Relaxed structures: SrAg2Te2

In SrAg2Te2, every Ag atom was replaced by Li or Au. Each began in the structure of SrAg2Te2, and the atoms and the lattice relaxed within its symmetry.

SrAg2Te2 (I4/mmm), relaxed in vdW-DF3-opt2 (Quantum ESPRESSO):
{"group": "I4/mmm", "cell": {"a": 4.241, "c": 15.128}, "sites": [["Ag", "4d", 0, 0.5, 0.25], ["Sr", "2a", 0, 0, 0], ["Te", "4e", 0, 0, 0.3825]]}

SrAg2Te2 (I4/mmm), relaxed in LDA (SIESTA):
{"group": "I4/mmm", "cell": {"a": 4.167, "c": 14.862}, "sites": [["Ag", "4d", 0, 0.5, 0.25], ["Sr", "2a", 0, 0, 0], ["Te", "4e", 0, 0, 0.3822]]}

SrLi2Te2 (I4/mmm), relaxed in PBEsol (VASP):
{"group": "I4/mmm", "cell": {"a": 4.239, "c": 14.411}, "sites": [["Li", "4d", 0, 0.5, 0.25], ["Sr", "2a", 0, 0, 0], ["Te", "4e", 0, 0, 0.3713]]}

SrLi2Te2 (I4/mmm), relaxed in vdW-DF3-opt2 (Quantum ESPRESSO):
{"group": "I4/mmm", "cell": {"a": 4.258, "c": 14.493}, "sites": [["Li", "4d", 0, 0.5, 0.25], ["Sr", "2a", 0, 0, 0], ["Te", "4e", 0, 0, 0.3708]]}

SrLi2Te2 (I4/mmm), relaxed in LDA (SIESTA):
{"group": "I4/mmm", "cell": {"a": 4.199, "c": 14.288}, "sites": [["Li", "4d", 0, 0.5, 0.25], ["Sr", "2a", 0, 0, 0], ["Te", "4e", 0, 0, 0.3715]]}

SrAu2Te2 (I4/mmm), unstable to distortion according to a learned potential, relaxed in PBEsol (VASP):
{"group": "I4/mmm", "cell": {"a": 4.177, "c": 14.834}, "sites": [["Au", "4d", 0, 0.5, 0.25], ["Sr", "2a", 0, 0, 0], ["Te", "4e", 0, 0, 0.3842]]}

SrAu2Te2 (I4/mmm), unstable to distortion according to a learned potential, relaxed in vdW-DF3-opt2 (Quantum ESPRESSO):
{"group": "I4/mmm", "cell": {"a": 4.188, "c": 15.149}, "sites": [["Au", "4d", 0, 0.5, 0.25], ["Sr", "2a", 0, 0, 0], ["Te", "4e", 0, 0, 0.3863]]}

SrAu2Te2 (I4/mmm), unstable to distortion according to a learned potential, relaxed in LDA (SIESTA):
{"group": "I4/mmm", "cell": {"a": 4.13, "c": 14.912}, "sites": [["Au", "4d", 0, 0.5, 0.25], ["Sr", "2a", 0, 0, 0], ["Te", "4e", 0, 0, 0.3867]]}
